Relaxed structures: BaCdSb2

Superlattices of BaCdSb2 and SrCdSb2 were built with (001) interfaces. Each has n planes of Ba and then n of Sr, and n was varied. Indices refer to the conventional cell of the ordered crystal (P4/nmm). Each stands free: its atoms and lattice relaxed, so the two kinds of layer share one in-plane lattice. The two pure crystals are given unstrained, in the same structure.

BaCdSb2 (P4/nmm), unstable to distortion according to a learned potential, relaxed in PBEsol+D3(BJ) (VASP):
{"group": "P4/nmm", "origin": 2, "cell": {"a": 4.469, "c": 11.59}, "sites": [["Ba", "2c", 0.25, 0.25, 0.732], ["Cd", "2a", 0.25, 0.75, 0], ["Sb", "2b", 0.25, 0.75, 0.5], ["Sb", "2c", 0.25, 0.25, 0.1593]]}

BaCdSb2 (P4/nmm), unstable to distortion according to a learned potential, relaxed in SG4 (VASP):
{"group": "P4/nmm", "origin": 2, "cell": {"a": 4.514, "c": 11.927}, "sites": [["Ba", "2c", 0.25, 0.25, 0.7295], ["Cd", "2a", 0.25, 0.75, 0], ["Sb", "2b", 0.25, 0.75, 0.5], ["Sb", "2c", 0.25, 0.25, 0.1556]]}

BaCdSb2 (P4/nmm), unstable to distortion according to a learned potential, relaxed in HSE06 (our DFT code):
{"group": "P4/nmm", "origin": 2, "cell": {"a": 4.565, "c": 12.409}, "sites": [["Ba", "2c", 0.25, 0.25, 0.7237], ["Cd", "2a", 0.25, 0.75, 0], ["Sb", "2b", 0.25, 0.75, 0.5], ["Sb", "2c", 0.25, 0.25, 0.1489]]}

BaCdSb2 (P4/nmm), unstable to distortion according to a learned potential, relaxed in LC-ωPBE (our DFT code):
{"group": "P4/nmm", "origin": 2, "cell": {"a": 4.504, "c": 12.356}, "sites": [["Ba", "2c", 0.25, 0.25, 0.7223], ["Cd", "2a", 0.25, 0.75, 0], ["Sb", "2b", 0.25, 0.75, 0.5], ["Sb", "2c", 0.25, 0.25, 0.1452]]}

BaSrCd2Sb4 (P4mm), 1 + 1 superlattice, unstable to distortion according to a learned potential, relaxed in PBEsol (our DFT code):
{"group": "P4mm", "cell": {"a": 4.484, "c": 11.723}, "sites": [["Ba", "1a", 0, 0, 0.7249], ["Cd", "2c", 0, 0.5, 0.0056], ["Sb", "1a", 0, 0, 0.1676], ["Sb", "1b", 0.5, 0.5, 0.8469], ["Sb", "2c", 0, 0.5, 0.4899], ["Sr", "1b", 0.5, 0.5, 0.2695]]}

BaSrCd2Sb4 (P4mm), 1 + 1 superlattice, unstable to distortion according to a learned potential, relaxed in PBEsol+D3(BJ) (VASP):
{"group": "P4mm", "cell": {"a": 4.431, "c": 11.297}, "sites": [["Ba", "1a", 0, 0, 0.7277], ["Cd", "2c", 0, 0.5, 0.0063], ["Sb", "1a", 0, 0, 0.1753], ["Sb", "1b", 0.5, 0.5, 0.8412], ["Sb", "2c", 0, 0.5, 0.4891], ["Sr", "1b", 0.5, 0.5, 0.265]]}

BaSrCd2Sb4 (P4mm), 1 + 1 superlattice, unstable to distortion according to a learned potential, relaxed in SG4 (VASP):
{"group": "P4mm", "cell": {"a": 4.484, "c": 11.625}, "sites": [["Ba", "1a", 0, 0, 0.7261], ["Cd", "2c", 0, 0.5, 0.0056], ["Sb", "1a", 0, 0, 0.1703], ["Sb", "1b", 0.5, 0.5, 0.8446], ["Sb", "2c", 0, 0.5, 0.4899], ["Sr", "1b", 0.5, 0.5, 0.268]]}

BaSrCd2Sb4 (P4mm), 1 + 1 superlattice, unstable to distortion according to a learned potential, relaxed in HSE06 (our DFT code):
{"group": "P4mm", "cell": {"a": 4.529, "c": 12.122}, "sites": [["Ba", "1a", 0, 0, 0.7202], ["Cd", "2c", 0, 0.5, 0.0052], ["Sb", "1a", 0, 0, 0.1612], ["Sb", "1b", 0.5, 0.5, 0.8517], ["Sb", "2c", 0, 0.5, 0.4907], ["Sr", "1b", 0.5, 0.5, 0.2753]]}

BaSrCd2Sb4 (P4/nmm), 2 + 2 superlattice, unstable to distortion according to a learned potential, relaxed in PBEsol (our DFT code):
{"group": "P4/nmm", "origin": 2, "cell": {"a": 4.484, "c": 23.44}, "sites": [["Ba", "2c", 0.25, 0.25, 0.6175], ["Cd", "4f", 0.25, 0.75, 0.242], ["Sb", "2a", 0.25, 0.75, 0], ["Sb", "2b", 0.25, 0.75, 0.5], ["Sb", "2c", 0.25, 0.25, 0.3213], ["Sb", "2c", 0.25, 0.25, 0.8391], ["Sr", "2c", 0.25, 0.25, 0.1102]]}

BaSrCd2Sb4 (P4/nmm), 2 + 2 superlattice, unstable to distortion according to a learned potential, relaxed in SG4 (VASP):
{"group": "P4/nmm", "origin": 2, "cell": {"a": 4.485, "c": 23.257}, "sites": [["Ba", "2c", 0.25, 0.25, 0.6181], ["Cd", "4f", 0.25, 0.75, 0.2419], ["Sb", "2a", 0.25, 0.75, 0], ["Sb", "2b", 0.25, 0.75, 0.5], ["Sb", "2c", 0.25, 0.25, 0.3224], ["Sb", "2c", 0.25, 0.25, 0.8404], ["Sr", "2c", 0.25, 0.25, 0.1108]]}

BaSrCd2Sb4 (P4/nmm), 2 + 2 superlattice, unstable to distortion according to a learned potential, relaxed in HSE06 (our DFT code):
{"group": "P4/nmm", "origin": 2, "cell": {"a": 4.525, "c": 24.256}, "sites": [["Ba", "2c", 0.25, 0.25, 0.6147], ["Cd", "4f", 0.25, 0.75, 0.2426], ["Sb", "2a", 0.25, 0.75, 0], ["Sb", "2b", 0.25, 0.75, 0.5], ["Sb", "2c", 0.25, 0.25, 0.3193], ["Sb", "2c", 0.25, 0.25, 0.8354], ["Sr", "2c", 0.25, 0.25, 0.1076]]}

BaSrCd2Sb4 (P4/nmm), 2 + 2 superlattice, unstable to distortion according to a learned potential, relaxed in LC-ωPBE (our DFT code):
{"group": "P4/nmm", "origin": 2, "cell": {"a": 4.459, "c": 24.216}, "sites": [["Ba", "2c", 0.25, 0.25, 0.6138], ["Cd", "4f", 0.25, 0.75, 0.2428], ["Sb", "2a", 0.25, 0.75, 0], ["Sb", "2b", 0.25, 0.75, 0.5], ["Sb", "2c", 0.25, 0.25, 0.3176], ["Sb", "2c", 0.25, 0.25, 0.8329], ["Sr", "2c", 0.25, 0.25, 0.1064]]}

BaSrCd2Sb4 (P4mm), 3 + 3 superlattice, unstable to distortion according to a learned potential, relaxed in r2SCAN (our DFT code):
{"group": "P4mm", "cell": {"a": 4.551, "c": 36.325}, "sites": [["Ba", "1a", 0, 0, 0.5691], ["Ba", "1a", 0, 0, 0.9127], ["Ba", "1b", 0.5, 0.5, 0.7587], ["Cd", "2c", 0, 0.5, 0.0073], ["Cd", "2c", 0, 0.5, 0.3305], ["Cd", "2c", 0, 0.5, 0.6639], ["Sb", "1a", 0, 0, 0.0592], ["Sb", "1a", 0, 0, 0.3826], ["Sb", "1a", 0, 0, 0.7149], ["Sb", "1b", 0.5, 0.5, 0.2785], ["Sb", "1b", 0.5, 0.5, 0.6129], ["Sb", "1b", 0.5, 0.5, 0.9562], ["Sb", "2c", 0, 0.5, 0.1689], ["Sb", "2c", 0, 0.5, 0.4923], ["Sb", "2c", 0, 0.5, 0.8356], ["Sr", "1a", 0, 0, 0.2409], ["Sr", "1b", 0.5, 0.5, 0.0971], ["Sr", "1b", 0.5, 0.5, 0.4202]]}

BaSrCd2Sb4 (P4mm), 3 + 3 superlattice, unstable to distortion according to a learned potential, relaxed in PBEsol (our DFT code):
{"group": "P4mm", "cell": {"a": 4.498, "c": 34.999}, "sites": [["Ba", "1a", 0, 0, 0.5699], ["Ba", "1a", 0, 0, 0.9149], ["Ba", "1b", 0.5, 0.5, 0.7571], ["Cd", "2c", 0, 0.5, 0.0082], ["Cd", "2c", 0, 0.5, 0.3302], ["Cd", "2c", 0, 0.5, 0.6635], ["Sb", "1a", 0, 0, 0.0623], ["Sb", "1a", 0, 0, 0.3847], ["Sb", "1a", 0, 0, 0.7166], ["Sb", "1b", 0.5, 0.5, 0.2758], ["Sb", "1b", 0.5, 0.5, 0.6106], ["Sb", "1b", 0.5, 0.5, 0.9549], ["Sb", "2c", 0, 0.5, 0.1692], ["Sb", "2c", 0, 0.5, 0.4915], ["Sb", "2c", 0, 0.5, 0.8359], ["Sr", "1a", 0, 0, 0.2427], ["Sr", "1b", 0.5, 0.5, 0.0959], ["Sr", "1b", 0.5, 0.5, 0.4176]]}

BaSrCd2Sb4 (P4mm), 3 + 3 superlattice, unstable to distortion according to a learned potential, relaxed in SG4 (VASP):
{"group": "P4mm", "cell": {"a": 4.491, "c": 34.778}, "sites": [["Ba", "1a", 0, 0, 0.5702], ["Ba", "1a", 0, 0, 0.9152], ["Ba", "1b", 0.5, 0.5, 0.7568], ["Cd", "2c", 0, 0.5, 0.0081], ["Cd", "2c", 0, 0.5, 0.3302], ["Cd", "2c", 0, 0.5, 0.6635], ["Sb", "1a", 0, 0, 0.0631], ["Sb", "1a", 0, 0, 0.3856], ["Sb", "1a", 0, 0, 0.7173], ["Sb", "1b", 0.5, 0.5, 0.275], ["Sb", "1b", 0.5, 0.5, 0.6099], ["Sb", "1b", 0.5, 0.5, 0.9542], ["Sb", "2c", 0, 0.5, 0.1692], ["Sb", "2c", 0, 0.5, 0.4915], ["Sb", "2c", 0, 0.5, 0.8359], ["Sr", "1a", 0, 0, 0.2432], ["Sr", "1b", 0.5, 0.5, 0.0954], ["Sr", "1b", 0.5, 0.5, 0.4171]]}

BaSrCd2Sb4 (P4mm), 3 + 3 superlattice, unstable to distortion according to a learned potential, relaxed in HSE06 (our DFT code):
{"group": "P4mm", "cell": {"a": 4.525, "c": 36.385}, "sites": [["Ba", "1a", 0, 0, 0.5688], ["Ba", "1a", 0, 0, 0.9121], ["Ba", "1b", 0.5, 0.5, 0.7591], ["Cd", "2c", 0, 0.5, 0.0072], ["Cd", "2c", 0, 0.5, 0.3306], ["Cd", "2c", 0, 0.5, 0.6639], ["Sb", "1a", 0, 0, 0.0592], ["Sb", "1a", 0, 0, 0.3827], ["Sb", "1a", 0, 0, 0.715], ["Sb", "1b", 0.5, 0.5, 0.2785], ["Sb", "1b", 0.5, 0.5, 0.6128], ["Sb", "1b", 0.5, 0.5, 0.956], ["Sb", "2c", 0, 0.5, 0.1689], ["Sb", "2c", 0, 0.5, 0.4924], ["Sb", "2c", 0, 0.5, 0.8356], ["Sr", "1a", 0, 0, 0.2407], ["Sr", "1b", 0.5, 0.5, 0.0972], ["Sr", "1b", 0.5, 0.5, 0.4207]]}

BaSrCd2Sb4 (P4mm), 3 + 3 superlattice, unstable to distortion according to a learned potential, relaxed in LC-ωPBE (our DFT code):
{"group": "P4mm", "cell": {"a": 4.459, "c": 36.323}, "sites": [["Ba", "1a", 0, 0, 0.5683], ["Ba", "1a", 0, 0, 0.9114], ["Ba", "1b", 0.5, 0.5, 0.7599], ["Cd", "2c", 0, 0.5, 0.007], ["Cd", "2c", 0, 0.5, 0.3307], ["Cd", "2c", 0, 0.5, 0.664], ["Sb", "1a", 0, 0, 0.0575], ["Sb", "1a", 0, 0, 0.3812], ["Sb", "1a", 0, 0, 0.7138], ["Sb", "1b", 0.5, 0.5, 0.2801], ["Sb", "1b", 0.5, 0.5, 0.6142], ["Sb", "1b", 0.5, 0.5, 0.9572], ["Sb", "2c", 0, 0.5, 0.1688], ["Sb", "2c", 0, 0.5, 0.4926], ["Sb", "2c", 0, 0.5, 0.8355], ["Sr", "1a", 0, 0, 0.2398], ["Sr", "1b", 0.5, 0.5, 0.0979], ["Sr", "1b", 0.5, 0.5, 0.4215]]}

SrCdSb2 (P4/nmm), unstable to distortion according to a learned potential, relaxed in PBEsol (our DFT code):
{"group": "P4/nmm", "origin": 2, "cell": {"a": 4.453, "c": 11.398}, "sites": [["Cd", "2a", 0.25, 0.75, 0], ["Sb", "2b", 0.25, 0.75, 0.5], ["Sb", "2c", 0.25, 0.25, 0.1679], ["Sr", "2c", 0.25, 0.25, 0.7272]]}

SrCdSb2 (P4/nmm), unstable to distortion according to a learned potential, relaxed in PBEsol+D3(BJ) (VASP):
{"group": "P4/nmm", "origin": 2, "cell": {"a": 4.402, "c": 10.955}, "sites": [["Cd", "2a", 0.25, 0.75, 0], ["Sb", "2b", 0.25, 0.75, 0.5], ["Sb", "2c", 0.25, 0.25, 0.1756], ["Sr", "2c", 0.25, 0.25, 0.7316]]}

SrCdSb2 (P4/nmm), unstable to distortion according to a learned potential, relaxed in SG4 (VASP):
{"group": "P4/nmm", "origin": 2, "cell": {"a": 4.457, "c": 11.304}, "sites": [["Cd", "2a", 0.25, 0.75, 0], ["Sb", "2b", 0.25, 0.75, 0.5], ["Sb", "2c", 0.25, 0.25, 0.1705], ["Sr", "2c", 0.25, 0.25, 0.7288]]}

SrCdSb2 (P4/nmm), unstable to distortion according to a learned potential, relaxed in HSE06 (our DFT code):
{"group": "P4/nmm", "origin": 2, "cell": {"a": 4.495, "c": 11.818}, "sites": [["Cd", "2a", 0.25, 0.75, 0], ["Sb", "2b", 0.25, 0.75, 0.5], ["Sb", "2c", 0.25, 0.25, 0.1611], ["Sr", "2c", 0.25, 0.25, 0.7213]]}

SrCdSb2 (P4/nmm), unstable to distortion according to a learned potential, relaxed in LC-ωPBE (our DFT code):
{"group": "P4/nmm", "origin": 2, "cell": {"a": 4.423, "c": 11.806}, "sites": [["Cd", "2a", 0.25, 0.75, 0], ["Sb", "2b", 0.25, 0.75, 0.5], ["Sb", "2c", 0.25, 0.25, 0.1565], ["Sr", "2c", 0.25, 0.25, 0.7195]]}
